Pb2CaAsBr2Cl (P4/mmm)

Pb2CaAsBr2Cl was built from Sr2CaSbBr3 (P4/mmm) by replacing 33.3% of the Br by Cl in an ordered pattern, then replacing Sr by Pb, then replacing Sb by As.

How was it computed?
r2SCAN: meta-GGA DFT (our DFT code), gave the structure
HSE06: hybrid DFT (our DFT code), relaxed for itself
PBEsol: plane-wave DFT (our DFT code), relaxed for itself
PET-OMAD-S: machine-learned potential, relaxed for itself

Computing times, on virtual CPUs of a shared AMD EPYC server
Method | k-points | One run
r2SCAN (our DFT code) | 7×7×6 | 51 s on 1 CPU
PBEsol (our DFT code) | 7×7×6 | 38 s on 1 CPU
LAK (VASP) | 7×7×6 | not given
OFR2 (VASP) | 7×7×6 | not given
HSE06 (our DFT code) | 6×6×5 | 58 s on 4 CPUs
PET-OMAD-S | n/a | under 1 s on 1 CPU
One run is the wall time to compute the 7-atom cell from scratch, at fixed geometry with those k-points, plus any analysis of its bands, orbitals and charges, which differs between methods.

The formation energy's elemental references include the Br2 molecule. HSE06 tends to make a metal's bands too wide and its moments too large, so a GGA is often nearer to measurement. The density of states is a broadened average over interpolated bands, and can be 20% or more from the value at the Fermi level itself.

Where are the atoms?
Tetragonal, P4/mmm (No. 123), with a = 6.012 Å, c = 6.147 Å
Ca 1a (0, 0, 0)
Cl 1d (1/2, 1/2, 1/2)
Br 2f (0, 1/2, 0)
Pb 2e (0, 1/2, 1/2)
As 1b (0, 0, 1/2)

What does the calculation predict?
Property | r2SCAN | HSE06 | PBEsol | PET-OMAD-S
Formation energy (eV/atom) | −1.229 | −1.103 | −1.055 | −1.052
Volume per atom (Å³) | 31.74 | 31.85 | 30.63 | 30.52
Bulk modulus (GPa) | n/a | 36 | 39 | 36
Density of states at E_F (states/eV per atom) | 0.08 | 0.06 | 0.15 | n/a
Shear modulus (GPa) | n/a | 18 | 16 | 15
Debye temperature from elasticity (K) | n/a | 190 | 181 | 174
Highest phonon at Γ (cm⁻¹) | 154 | 154 | 159 | 152

It has no band gap in r2SCAN, and the states at the Fermi level are mainly Pb p and As p. It has none in HSE06 either.

What is known of its stability?
At 0 K, r2SCAN finds it unstable, with imaginary vibration at the zone centre (down to 72i cm⁻¹).